Relaxed structures: WPtNi

Films of WPtNi with (110) faces were cut to different thicknesses. Each has the bulk's composition, and bare surfaces. The in-plane lattice was held at the bulk's, and all atoms relaxed.

The (110) surface of WPtNi (I4mm), 3.8 Å film, relaxed in r2SCAN (VASP):
6
Lattice="3.8511 0 0 -1.9255 5.5873 0 0 0 14.9167" pbc="T T F"
Pt 1.926 3.618 6.455
W 0 5.536 6.622
Ni 0 1.763 6.685
Ni 1.926 1.763 8.232
W 1.926 5.536 8.294
Pt 0 3.618 8.461

The (110) surface of WPtNi (I4mm), 3.8 Å film, relaxed in PBEsol (Quantum ESPRESSO):
6
Lattice="3.8332 0 0 -1.9166 5.5491 0 0 0 14.9167" pbc="T T F"
Pt 1.917 3.592 6.474
W 0 5.503 6.617
Ni 0 1.747 6.673
Ni 1.917 1.747 8.244
W 1.917 5.503 8.3
Pt 0 3.592 8.442

The (110) surface of WPtNi (I4mm), 5.8 Å film, relaxed in r2SCAN (VASP):
9
Lattice="3.8511 0 0 -1.9255 5.5873 0 0 0 16.8333" pbc="T T F"
Pt 1.926 3.64 6.44
W 1.926 0.011 6.61
Ni 0 1.714 6.604
Ni 1.926 1.722 8.417
Pt 0 3.602 8.417
W 1.926 5.52 8.417
W 1.926 0.011 10.223
Ni 0 1.714 10.229
Pt 1.926 3.64 10.394

The (110) surface of WPtNi (I4mm), 5.8 Å film, relaxed in PBEsol (Quantum ESPRESSO):
9
Lattice="3.8332 0 0 -1.9166 5.5491 0 0 0 16.8333" pbc="T T F"
Pt 1.917 3.6 6.465
W 1.917 0.011 6.607
Ni 0 1.709 6.612
Ni 1.917 1.712 8.417
Pt 0 3.585 8.417
W 1.917 5.489 8.417
W 1.917 0.011 10.226
Ni 0 1.709 10.222
Pt 1.917 3.6 10.368

The (110) surface of WPtNi (I4mm), 7.7 Å film, relaxed in r2SCAN (VASP):
12
Lattice="3.8511 0 0 -1.9255 5.5873 0 0 0 18.75" pbc="T T F"
Pt 1.926 3.584 6.48
W 1.926 0.031 6.588
Ni 0 1.751 6.628
W 1.926 5.556 8.339
Ni 1.926 1.724 8.448
Pt 0 3.6 8.408
Ni 0 1.724 10.302
Pt 1.926 3.6 10.342
W 0 5.556 10.411
Ni 1.926 1.751 12.122
W 0 0.031 12.162
Pt 0 3.584 12.27

The (110) surface of WPtNi (I4mm), 7.7 Å film, relaxed in PBEsol (Quantum ESPRESSO):
12
Lattice="3.8332 0 0 -1.9166 5.5491 0 0 0 18.75" pbc="T T F"
Pt 1.917 3.561 6.498
W 1.917 0.02 6.593
Ni 0 1.738 6.632
Ni 1.917 1.713 8.446
Pt 0 3.581 8.413
W 1.917 5.521 8.352
Ni 0 1.713 10.304
Pt 1.917 3.581 10.337
W 0 5.521 10.398
Ni 1.917 1.738 12.118
W 0 0.02 12.157
Pt 0 3.561 12.252

The (110) surface of WPtNi (I4mm), 9.6 Å film, relaxed in r2SCAN (VASP):
15
Lattice="3.8511 0 0 -1.9255 5.5873 0 0 0 20.6667" pbc="T T F"
Pt 1.926 3.596 6.47
W 1.926 0.028 6.59
Ni 0 1.745 6.615
Ni 1.926 1.725 8.421
Pt 0 3.606 8.411
W 1.926 5.552 8.351
W 1.926 0.022 10.333
Ni 0 1.711 10.333
Pt 1.926 3.584 10.333
Ni 1.926 1.725 12.246
Pt 0 3.606 12.255
W 1.926 5.552 12.316
W 1.926 0.028 14.077
Ni 0 1.745 14.052
Pt 1.926 3.596 14.197

The (110) surface of WPtNi (I4mm), 9.6 Å film, relaxed in PBEsol (Quantum ESPRESSO):
15
Lattice="3.8332 0 0 -1.9166 5.5491 0 0 0 20.6667" pbc="T T F"
Pt 1.917 3.566 6.496
W 1.917 0.021 6.598
Ni 0 1.736 6.627
Ni 1.917 1.714 8.428
Pt 0 3.585 8.421
W 1.917 5.517 8.363
W 1.917 0.018 10.333
Ni 0 1.702 10.333
Pt 1.917 3.564 10.333
Ni 1.917 1.714 12.239
Pt 0 3.585 12.246
W 1.917 5.517 12.304
Ni 0 1.736 14.04
W 1.917 0.021 14.068
Pt 1.917 3.566 14.171
